Crystal record: HfPtNiCu (Pmmm)

This crystal was built from ScPtNiCu (Pmmm) by replacing Sc by Hf.

r2SCAN: meta-GGA DFT (our DFT code), gave the structure
HSE06: hybrid DFT (our DFT code), relaxed for itself

Computing times, on virtual CPUs of a shared AMD EPYC server
Method | k-points | One run
r2SCAN (our DFT code) | 11×10×10 | 76 s on 1 CPU
mBEEF (VASP) | 11×10×10 | not given
r2SCAN+SOC (our DFT code) | 11×10×10 | 65 s on 2 CPUs
HSE03 (our DFT code) | 9×8×8 | 38 s on 4 CPUs
HSE06 (our DFT code) | 9×8×8 | 38 s on 4 CPUs
PBEsol+DMFT (w2dynamics) | 12×12×12 | not given
One run is the wall time to compute the 4-atom cell from scratch, at fixed geometry with those k-points, plus any analysis of its bands, orbitals and charges, which differs between methods. DMFT's k-points and times are for primitive cells, which can have fewer atoms, and one run covers its bands and all the iterations of its loop.

The properties listed below are for a state with no moment on Ni. The plasma energy is the unscreened one, from the bands' slopes on the Fermi surface, which was sampled on a fine grid of its own, and not on the k-mesh. It is not the plasmon's energy, which is shifted by transitions between bands. Among metals that have been measured, Drude fits to optical data mostly come within 10% of such values for simple and noble metals. They are up to about 40% lower for transition metals and their compounds, and lower still for strongly correlated ones. The mean over directions is a root mean square. Spin-orbit coupling can matter with Hf and Pt: in tests on metals with 5d elements, it lowered the plasma energy by 5% typically and 17% at most. The resistivity is only the part that phonons cause in a perfect, ordered crystal, by the Boltzmann equation with harmonic phonons and no thermal expansion. In tests, half of 74 compounds measured 1.1 to 2 times r2SCAN's value, or 1.2 to 2.1 times PBEsol's, in part from their defects. A quarter measured more, carbides often several times as much, and a few about a third less than was computed. Spin-orbit coupling is left out, and can matter with Hf or Pt: in tests with Ta, W, Re, Ir and Pt, leaving it out put the resistivity 4 to 36% low. The mean over directions is the inverse of the mean conductivity, and is near a polycrystal's value. HSE06 tends to make a metal's bands too wide and its moments too large, so a GGA is often nearer to measurement.

The crystal is orthorhombic (Pmmm). Its primitive cell in extended XYZ format, in Å:
4
Lattice="3.7895 0 0 0 3.783 0 0 0 4.0094" pbc="T T T"
Hf 0 0 0
Ni 1.895 1.892 0
Cu 0 1.892 2.005
Pt 1.895 0 2.005

Formation energy (eV/atom): r2SCAN gives −0.523, HSE06 gives −0.534
Volume per atom (Å³): r2SCAN gives 14.37, HSE06 gives 14.47
Resistivity from phonons at 300 K (mean over directions), in μΩ cm: r2SCAN gives 28.7
Drude plasma energy (mean over directions), in eV: r2SCAN gives 4.29

It has no band gap in r2SCAN. It has none in HSE03 or HSE06 either. Dynamical mean-field theory (PBEsol+DMFT in w2dynamics; U = 8.5 eV and J = 0.93 eV on Ni d) describes the paramagnet at 600 K. Such results depend on U and J. The paramagnet is a Fermi liquid. It has a mass enhancement of 1.1 and no large unscreened d moment.

At 0 K, r2SCAN finds no imaginary vibration in a supercell of 192 atoms.